Crystal record: La2Sc4Bi2S (Cm)

La2Sc4Bi2S was derived from Sc6As2S (C2/m) by replacing 33.3% of the Sc by La in an ordered pattern, then replacing As by Bi.

Method
Structure relaxed by r2SCAN in our DFT code. Also run on that structure: the hybrid HSE06 (our DFT code). Relaxed separately: PBEsol (our DFT code) and the machine-learned potential MACE-MPA-0.

Computing times, on virtual CPUs of a shared AMD EPYC server
Method | k-points | One run
r2SCAN (our DFT code) | 9×9×4 | 2.9 min on 2 CPUs
r2SCAN (VASP) | 9×9×4 | not given
PBEsol (our DFT code) | 9×9×4 | 2.3 min on 2 CPUs
r2SCAN+D3(BJ) (our DFT code) | 9×9×4 | 2.3 min on 1 CPU
HSE06 (our DFT code) | 9×9×4 | 1.9 min on 12 CPUs
HSE12s (our DFT code) | 9×9×4 | 2 min on 12 CPUs
MACE-MPA-0 | n/a | under 1 s on 1 CPU
One run is the wall time to compute the 9-atom cell from scratch, at fixed geometry with those k-points, plus any analysis of its bands, orbitals and charges, which differs between methods.

The formation energy's elemental references include the S8 molecule. HSE06 tends to make a metal's bands too wide and its moments too large, so a GGA is often nearer to measurement. The density of states is a broadened average over interpolated bands, and can be 20% or more from the value at the Fermi level itself.

Structure
Monoclinic, Cm (No. 8), with a = 12.429 Å, b = 4.110 Å, c = 9.595 Å, β = 92.4°
S 2a (0.9720, 0, 0.007)
Sc 2a (0.9390, 0, 0.735), 2a (0.0680, 0, 0.256), 2a (0.3538, 0, 0.060), 2a (0.6546, 0, 0.550)
La 2a (0.6200, 0, 0.938), 2a (0.3856, 0, 0.454)
Bi 2a (0.7472, 0, 1/4), 2a (0.2598, 0, 0.752)

Stability
At 0 K, MACE-MPA-0 finds no imaginary vibration in a supercell of 36 atoms.

Properties
Method | Formation energy (eV/atom) | Volume per atom (Å³) | Bulk modulus (GPa) | Density of states at E_F (states/eV per atom)
r2SCAN | −0.862 | 27.20 | n/a | 0.94
HSE06 | n/a | n/a | n/a | 0.70
PBEsol | −0.786 | 26.02 | n/a | 1.04
MACE-MPA-0 | −0.730 | 27.09 | 49 | n/a

It has no band gap in r2SCAN, and the states at the Fermi level are mainly Sc d and La d. It has none in HSE06 or HSE12s either.